Relaxed structures: NpTe

In NpTe, every Te atom was replaced by P, S or Se. Each began in the structure of NpTe, and the atoms and the lattice relaxed within its symmetry.

NpP (Fm-3m), spin-polarized, relaxed in PBEsol (VASP):
{"group": "Fm-3m", "cell": {"a": 5.503}, "sites": [["Np", "4a", 0, 0, 0], ["P", "4b", 0, 0, 0.5]]}

NpSe (Fm-3m), spin-polarized, relaxed in PBEsol (VASP):
{"group": "Fm-3m", "cell": {"a": 5.669}, "sites": [["Np", "4a", 0, 0, 0], ["Se", "4b", 0, 0, 0.5]]}

NpSe (Fm-3m), spin-polarized, relaxed in LDA (our DFT code):
{"group": "Fm-3m", "cell": {"a": 5.631}, "sites": [["Np", "4a", 0, 0, 0], ["Se", "4b", 0, 0, 0.5]]}

NpSe (Fm-3m), spin-polarized, relaxed in OFR2 (VASP):
{"group": "Fm-3m", "cell": {"a": 5.753}, "sites": [["Np", "4a", 0, 0, 0], ["Se", "4b", 0, 0, 0.5]]}
